Relaxed structures: Li2NiO3

In Li2NiO3, one Ni atom in 12 was replaced by Co or Pd. All runs used one cell of 72 atoms, in which the atoms and the lattice relaxed.

Li2NiO3 (C2/m), relaxed in HSE06:
{"group": "C2/m", "cell": {"a": 4.82, "b": 8.34, "c": 4.945, "beta": 109.24}, "sites": [["Li", "2a", 0, 0, 0], ["Li", "2d", 0, 0.5, 0.5], ["Li", "4g", 0, 0.3371, 0], ["Ni", "4h", 0, 0.1669, 0.5], ["O", "4i", 0.2159, 0, 0.7227], ["O", "8j", 0.2468, 0.1796, 0.2808]]}

Li2NiO3 (C2/m), relaxed in r2SCAN:
{"group": "C2/m", "cell": {"a": 4.838, "b": 8.37, "c": 4.941, "beta": 109.29}, "sites": [["Li", "2a", 0, 0, 0], ["Li", "2d", 0, 0.5, 0.5], ["Li", "4g", 0, 0.3374, 0], ["Ni", "4h", 0, 0.1669, 0.5], ["O", "4i", 0.2184, 0, 0.7247], ["O", "8j", 0.247, 0.1787, 0.2783]]}

Co substituting for Ni in Li2NiO3 (C2/m), 1 in 12, spin-polarized, relaxed in HSE06:
{"group": "C2", "cell": {"a": 14.466, "b": 8.342, "c": 11.31, "beta": 124.32}, "sites": [["Co", "2a", 0, 0.331, 0], ["Li", "2a", 0, 0.9994, 0], ["Li", "2b", 0, 0.9998, 0.5], ["Li", "4c", 0.0002, 0.0005, 0.75], ["Li", "4c", 0.0003, 0.663, 0.2497], ["Li", "4c", 0.0006, 0.3382, 0.2511], ["Li", "4c", 0.1665, 0.4997, 0.75], ["Li", "4c", 0.1666, 0.1628, 0.75], ["Li", "4c", 0.1667, 0.4997, 0.0006], ["Li", "4c", 0.1667, 0.5001, 0.4999], ["Li", "4c", 0.1667, 0.8369, 0.2502], ["Li", "4c", 0.1671, 0.4998, 0.2501], ["Li", "4c", 0.1679, 0.163, 0.2511], ["Li", "4c", 0.1683, 0.8367, 0.7513], ["Ni", "2a", 0, 0.6673, 0], ["Ni", "2b", 0, 0.3332, 0.5], ["Ni", "2b", 0, 0.6669, 0.5], ["Ni", "4c", 0.1666, 0.8331, 0.9998], ["Ni", "4c", 0.1666, 0.1669, 0.5], ["Ni", "4c", 0.1666, 0.8332, 0.4999], ["Ni", "4c", 0.1674, 0.1664, 0.0006], ["O", "4c", 0.0023, 0.5, 0.6114], ["O", "4c", 0.0035, 0.5003, 0.1118], ["O", "4c", 0.0113, 0.8211, 0.8904], ["O", "4c", 0.0113, 0.1797, 0.3904], ["O", "4c", 0.0114, 0.8203, 0.3905], ["O", "4c", 0.0119, 0.1812, 0.8903], ["O", "4c", 0.1552, 0.6798, 0.1094], ["O", "4c", 0.1552, 0.6796, 0.6094], ["O", "4c", 0.1553, 0.3204, 0.6096], ["O", "4c", 0.1568, 0.3195, 0.1109], ["O", "4c", 0.1643, 0.0001, 0.3886], ["O", "4c", 0.1646, 0.9998, 0.8885], ["O", "4c", 0.1688, 0.0001, 0.6111], ["O", "4c", 0.1689, 0.9999, 0.1113], ["O", "4c", 0.1776, 0.6789, 0.8905], ["O", "4c", 0.178, 0.3205, 0.3904], ["O", "4c", 0.1781, 0.6797, 0.3905], ["O", "4c", 0.1782, 0.3203, 0.8908]]}

Co substituting for Ni in Li2NiO3 (C2/m), 1 in 12, spin-polarized, relaxed in PBEsol:
{"group": "C2", "cell": {"a": 14.546, "b": 8.381, "c": 11.316, "beta": 124.58}, "sites": [["Co", "2a", 0, 0.3292, 0], ["Li", "2a", 0, 0.9987, 0], ["Li", "2b", 0, 0.9999, 0.5], ["Li", "4c", 0.0004, 0.0001, 0.7491], ["Li", "4c", 0.0004, 0.3396, 0.2514], ["Li", "4c", 0.0004, 0.6629, 0.2495], ["Li", "4c", 0.1665, 0.4994, 0.0007], ["Li", "4c", 0.1667, 0.1628, 0.7501], ["Li", "4c", 0.1667, 0.4996, 0.7502], ["Li", "4c", 0.1667, 0.5001, 0.5], ["Li", "4c", 0.1669, 0.837, 0.2504], ["Li", "4c", 0.1671, 0.4992, 0.2497], ["Li", "4c", 0.1683, 0.8365, 0.7515], ["Li", "4c", 0.1685, 0.163, 0.2515], ["Ni", "2a", 0, 0.6675, 0], ["Ni", "2b", 0, 0.3332, 0.5], ["Ni", "2b", 0, 0.6669, 0.5], ["Ni", "4c", 0.1665, 0.8332, 0.9998], ["Ni", "4c", 0.1666, 0.167, 0.4999], ["Ni", "4c", 0.1667, 0.8332, 0.5], ["Ni", "4c", 0.1674, 0.1663, 0.0005], ["O", "4c", 0.0021, 0.5, 0.6124], ["O", "4c", 0.0034, 0.4997, 0.1121], ["O", "4c", 0.0104, 0.8222, 0.889], ["O", "4c", 0.0104, 0.1789, 0.389], ["O", "4c", 0.0106, 0.8211, 0.3892], ["O", "4c", 0.0117, 0.1821, 0.8897], ["O", "4c", 0.1561, 0.6787, 0.6107], ["O", "4c", 0.1561, 0.6789, 0.1107], ["O", "4c", 0.1561, 0.3214, 0.6107], ["O", "4c", 0.1575, 0.32, 0.112], ["O", "4c", 0.1645, 0.0001, 0.3875], ["O", "4c", 0.1646, 0.9997, 0.8873], ["O", "4c", 0.1684, 0.9998, 0.1124], ["O", "4c", 0.1685, 0.0002, 0.6121], ["O", "4c", 0.1765, 0.678, 0.8893], ["O", "4c", 0.177, 0.3215, 0.389], ["O", "4c", 0.1773, 0.6787, 0.3894], ["O", "4c", 0.1774, 0.3215, 0.8893]]}

Co substituting for Ni in Li2NiO3 (C2/m), 1 in 12, spin-polarized, relaxed in r2SCAN:
{"group": "C2", "cell": {"a": 14.523, "b": 8.369, "c": 11.319, "beta": 124.48}, "sites": [["Co", "2a", 0, 0.3294, 0], ["Li", "2a", 0, 0.9986, 0], ["Li", "2b", 0, 0.9999, 0.5], ["Li", "4c", 0.0003, 0.9999, 0.7491], ["Li", "4c", 0.0004, 0.6626, 0.2496], ["Li", "4c", 0.0005, 0.3396, 0.2513], ["Li", "4c", 0.1666, 0.1624, 0.75], ["Li", "4c", 0.1666, 0.4998, 0.7502], ["Li", "4c", 0.1667, 0.4994, 0.0009], ["Li", "4c", 0.1667, 0.5001, 0.4999], ["Li", "4c", 0.1669, 0.8373, 0.2503], ["Li", "4c", 0.167, 0.4992, 0.2495], ["Li", "4c", 0.1684, 0.8368, 0.7515], ["Li", "4c", 0.1686, 0.1629, 0.2515], ["Ni", "2a", 0, 0.6674, 0], ["Ni", "2b", 0, 0.3331, 0.5], ["Ni", "2b", 0, 0.6669, 0.5], ["Ni", "4c", 0.1665, 0.8332, 0.9998], ["Ni", "4c", 0.1666, 0.167, 0.4999], ["Ni", "4c", 0.1666, 0.8332, 0.5], ["Ni", "4c", 0.1676, 0.1667, 0.0006], ["O", "4c", 0.0021, 0.5, 0.6124], ["O", "4c", 0.0031, 0.4999, 0.1122], ["O", "4c", 0.0104, 0.822, 0.8891], ["O", "4c", 0.0105, 0.1789, 0.389], ["O", "4c", 0.0106, 0.8211, 0.3892], ["O", "4c", 0.0113, 0.1817, 0.8896], ["O", "4c", 0.156, 0.6787, 0.6106], ["O", "4c", 0.156, 0.679, 0.1108], ["O", "4c", 0.1561, 0.3213, 0.6108], ["O", "4c", 0.1582, 0.3198, 0.1127], ["O", "4c", 0.1645, 0.0001, 0.3875], ["O", "4c", 0.1645, 0.9998, 0.8873], ["O", "4c", 0.1685, 0, 0.1122], ["O", "4c", 0.1686, 0.0002, 0.6121], ["O", "4c", 0.1766, 0.6779, 0.8894], ["O", "4c", 0.1771, 0.3214, 0.3891], ["O", "4c", 0.1773, 0.6788, 0.3893], ["O", "4c", 0.1775, 0.3214, 0.8895]]}

Pd substituting for Ni in Li2NiO3 (C2/m), 1 in 12, relaxed in HSE06:
{"group": "C2", "cell": {"a": 14.535, "b": 8.382, "c": 11.345, "beta": 124.44}, "sites": [["Li", "2a", 0, 0.9983, 0], ["Li", "2b", 0, 0.9999, 0.5], ["Li", "4c", 0.0002, 0.0004, 0.7508], ["Li", "4c", 0.0007, 0.3354, 0.7484], ["Li", "4c", 0.0009, 0.6643, 0.7507], ["Li", "4c", 0.166, 0.4991, 0.7498], ["Li", "4c", 0.1661, 0.5, 0.4993], ["Li", "4c", 0.1667, 0.1625, 0.7491], ["Li", "4c", 0.167, 0.8376, 0.2507], ["Li", "4c", 0.167, 0.5045, 0.2531], ["Li", "4c", 0.1675, 0.8362, 0.7511], ["Li", "4c", 0.1676, 0.5005, 0.0003], ["Li", "4c", 0.1706, 0.162, 0.2531], ["Ni", "2a", 0, 0.6714, 0], ["Ni", "2b", 0, 0.3332, 0.5], ["Ni", "2b", 0, 0.6669, 0.5], ["Ni", "4c", 0.1663, 0.1672, 0.4994], ["Ni", "4c", 0.1668, 0.8335, 0.5003], ["Ni", "4c", 0.1668, 0.8329, 0.0005], ["Ni", "4c", 0.1692, 0.1641, 0], ["O", "4c", 0.0018, 0.5098, 0.1159], ["O", "4c", 0.0024, 0.5, 0.6108], ["O", "4c", 0.0114, 0.1799, 0.3911], ["O", "4c", 0.0118, 0.8227, 0.8911], ["O", "4c", 0.0118, 0.8202, 0.391], ["O", "4c", 0.0134, 0.1703, 0.886], ["O", "4c", 0.1548, 0.6799, 0.6089], ["O", "4c", 0.1549, 0.6813, 0.1101], ["O", "4c", 0.155, 0.3203, 0.6087], ["O", "4c", 0.1638, 0.3185, 0.1139], ["O", "4c", 0.1646, 0.9999, 0.3894], ["O", "4c", 0.1658, 0.9981, 0.8892], ["O", "4c", 0.1689, 0.0008, 0.6105], ["O", "4c", 0.1705, 0.9997, 0.1118], ["O", "4c", 0.1767, 0.6783, 0.891], ["O", "4c", 0.1779, 0.3203, 0.3898], ["O", "4c", 0.1785, 0.3181, 0.89], ["O", "4c", 0.1787, 0.6805, 0.3915], ["Pd", "2a", 0, 0.3328, 0]]}

Pd substituting for Ni in Li2NiO3 (C2/m), 1 in 12, relaxed in PBEsol:
{"group": "C2", "cell": {"a": 14.61, "b": 8.423, "c": 11.351, "beta": 124.69}, "sites": [["Li", "2a", 0, 0.9979, 0], ["Li", "2b", 0, 0.0001, 0.5], ["Li", "4c", 0, 0, 0.7496], ["Li", "4c", 0.0001, 0.6644, 0.7496], ["Li", "4c", 0.0005, 0.3359, 0.7481], ["Li", "4c", 0.166, 0.4993, 0.7494], ["Li", "4c", 0.1662, 0.5, 0.4994], ["Li", "4c", 0.1666, 0.8362, 0.75], ["Li", "4c", 0.1666, 0.1626, 0.749], ["Li", "4c", 0.1672, 0.8377, 0.251], ["Li", "4c", 0.1673, 0.5039, 0.2531], ["Li", "4c", 0.1677, 0.5007, 0.0002], ["Li", "4c", 0.1702, 0.1616, 0.2531], ["Ni", "2a", 0, 0.6712, 0], ["Ni", "2b", 0, 0.3332, 0.5], ["Ni", "2b", 0, 0.6669, 0.5], ["Ni", "4c", 0.1663, 0.1672, 0.4994], ["Ni", "4c", 0.1668, 0.8329, 0.0003], ["Ni", "4c", 0.1669, 0.8335, 0.5005], ["Ni", "4c", 0.1691, 0.1642, 0], ["O", "4c", 0.0017, 0.5096, 0.117], ["O", "4c", 0.0021, 0.5001, 0.6118], ["O", "4c", 0.0104, 0.179, 0.3899], ["O", "4c", 0.0109, 0.8232, 0.8897], ["O", "4c", 0.0109, 0.8212, 0.3898], ["O", "4c", 0.0124, 0.1697, 0.8847], ["O", "4c", 0.1556, 0.6789, 0.6102], ["O", "4c", 0.1558, 0.6802, 0.1112], ["O", "4c", 0.1559, 0.3212, 0.61], ["O", "4c", 0.1646, 0.3195, 0.1152], ["O", "4c", 0.1648, 0.9999, 0.3884], ["O", "4c", 0.1657, 0.9982, 0.888], ["O", "4c", 0.1687, 0.0007, 0.6116], ["O", "4c", 0.1701, 0.9997, 0.1127], ["O", "4c", 0.176, 0.6778, 0.8896], ["O", "4c", 0.1769, 0.3212, 0.3885], ["O", "4c", 0.1776, 0.3193, 0.8889], ["O", "4c", 0.1778, 0.6797, 0.3903], ["Pd", "2a", 0, 0.3328, 0]]}

Pd substituting for Ni in Li2NiO3 (C2/m), 1 in 12, relaxed in r2SCAN:
{"group": "C2", "cell": {"a": 14.588, "b": 8.412, "c": 11.356, "beta": 124.6}, "sites": [["Li", "2a", 0, 0.0001, 0], ["Li", "2b", 0, 0.9981, 0.5], ["Li", "4c", 0.0001, 0.9999, 0.2498], ["Li", "4c", 0.0003, 0.6642, 0.2498], ["Li", "4c", 0.0006, 0.3361, 0.2482], ["Li", "4c", 0.166, 0.4992, 0.2494], ["Li", "4c", 0.1662, 0.5, 0.9993], ["Li", "4c", 0.1666, 0.1622, 0.249], ["Li", "4c", 0.1666, 0.8365, 0.2501], ["Li", "4c", 0.1672, 0.838, 0.751], ["Li", "4c", 0.1672, 0.5041, 0.753], ["Li", "4c", 0.1676, 0.5006, 0.5002], ["Li", "4c", 0.1703, 0.1613, 0.7531], ["Ni", "2a", 0, 0.3332, 0], ["Ni", "2a", 0, 0.6669, 0], ["Ni", "2b", 0, 0.6714, 0.5], ["Ni", "4c", 0.1663, 0.1672, 0.9994], ["Ni", "4c", 0.1668, 0.8329, 0.5004], ["Ni", "4c", 0.1669, 0.8334, 0.0004], ["Ni", "4c", 0.1692, 0.1641, 0.5], ["O", "4c", 0.0018, 0.5101, 0.6172], ["O", "4c", 0.0022, 0.5001, 0.1119], ["O", "4c", 0.0105, 0.179, 0.8899], ["O", "4c", 0.0109, 0.8234, 0.3898], ["O", "4c", 0.0109, 0.8212, 0.8898], ["O", "4c", 0.0126, 0.1693, 0.3846], ["O", "4c", 0.1556, 0.679, 0.1101], ["O", "4c", 0.1557, 0.6804, 0.6112], ["O", "4c", 0.1558, 0.3212, 0.11], ["O", "4c", 0.1648, 0.9999, 0.8884], ["O", "4c", 0.1649, 0.3193, 0.6153], ["O", "4c", 0.1658, 0.9981, 0.3881], ["O", "4c", 0.1687, 0.0008, 0.1116], ["O", "4c", 0.1702, 0.9997, 0.6127], ["O", "4c", 0.1759, 0.6776, 0.3897], ["O", "4c", 0.177, 0.3211, 0.8885], ["O", "4c", 0.1777, 0.3191, 0.3888], ["O", "4c", 0.1779, 0.6798, 0.8903], ["Pd", "2b", 0, 0.3328, 0.5]]}
